Crystal record: AgPdV2F11 (P-1)

The starting structure is that of AgPdZr2F11 (C2/m), with Zr replaced by V.

Method
VASP relaxed the atoms and the lattice in PBE+U, with PBE PAW potentials (F, V_pv, Pd, Ag), a 520 eV cutoff, Gaussian smearing of 0.05 eV, U = 3.25 eV on V d and 4×4×3 k-points along the computed cell's own vectors. r2SCAN was run once at that geometry, with no U, from the same starting spins. The spins are collinear and spin–orbit coupling is left out, so no moment has an orbital part. An atom's moment is the part within a sphere round it, so the atoms' moments needn't add up to the cell's. In a test, such moments on V to Ni lay typically 0.2 to 0.4 μB from measured ordered moments. In a test, a search of spin orders like the one below ended with antiparallel spins for three in four known antiferromagnets, and with parallel ones for seven in eight ferromagnets.

Computing times, on virtual CPUs of a shared server
Method | k-points | Work | Runs | Total CPU time
PBE+U (VASP) | 4×4×3 | 1 cell of 15 atoms, relaxed | 18 | 6.5 h
r2SCAN (VASP) | 4×4×3 | 1 cell of 15 atoms, fixed geometry | 1 | 2.6 h
A total includes any relaxation, mostly from another method's geometry, and further runs for band edges, spin states, other properties or references, whose cells and meshes can differ.

The relaxed crystal lies within 0.1 Å of the higher symmetry C2/m. In a test of crystals so near a higher symmetry, about one in twenty had stopped over 1 meV per atom short of its minimum. The PBE+U formation energy is against the pure elements, each relaxed by the same method but with no U on V. It includes the fitted corrections of Wang et al. (2021) that the Materials Project uses: −0.462 eV for each F and −1.700 eV for each V. In a test on known compounds, such values lay typically 0.05 eV per atom from measured enthalpies, and over 0.18 in one case of ten. It doesn't show whether the crystal is stable against other compounds.

Results
Property | Method and value
Net spin moment of the 15-atom cell | PBE+U gives 4.00 μB, r2SCAN gives 4.00 μB
Formation energy | PBE+U gives −2.423 eV/atom
Volume | PBE+U gives 14.10 Å³ per atom

In PBE+U the state given has parallel spins, and a gap at the computed k-points. Its spins started with sizes of 3 μB on V. The crystal was first relaxed from a start with parallel spins, and one other pattern of signs was then tried at that geometry. The first state was taken further. The other had antiparallel spins that cancel, and lay 61 meV per atom of V above it. An order that wasn't tried may lie lower. While the symmetry was kept, the lowest of these states had partly filled d levels and no gap. So it was relaxed again with no symmetry, which lets the d orbitals fill otherwise. That lowered it by 27 meV per atom, and gave the structure and values here. The orders weren't compared again. Any distortions of under 0.02 Å were then averaged out. The crystal started in the space group C2/m and ended in P-1. That change may belong to this one state at 0 K, and need not be seen in a sample.

Structure
The crystal is triclinic (P-1). Its 15-atom cell in extended XYZ format, in Å:
15
Lattice="4.5437 -3.3978 0.0536 4.54 3.393 0.0525 -3.2082 0.0006 6.8218" pbc="T T T"
F 3.766 -1.881 2.108
F 2.132 -1.881 4.801
F 2.114 1.862 4.791
F 3.749 1.862 2.099
F 2.94 -0.009 3.45
F 1.328 1.086 6.856
F 1.345 -1.104 6.865
F 0.247 -0.019 4.512
F 5.633 0 2.387
F 2.195 -0.022 0.888
F 3.686 0.003 6.012
V 2.021 -0.009 5.242
V 3.86 -0.01 1.657
Pd 2.938 3.386 3.449
Ag 1.334 3.386 6.86

Spin moments in μB, in the same order of atoms:
PBE+U: 0.03 0.03 0.03 0.03 0.01 −0.02 −0.02 0.07 0.07 0.02 0.02 1.09 1.09 1.46 −0.01
r2SCAN: 0.04 0.05 0.05 0.04 −0.02 −0.04 −0.04 0.05 0.05 0.00 0.01 1.08 1.11 1.57 −0.06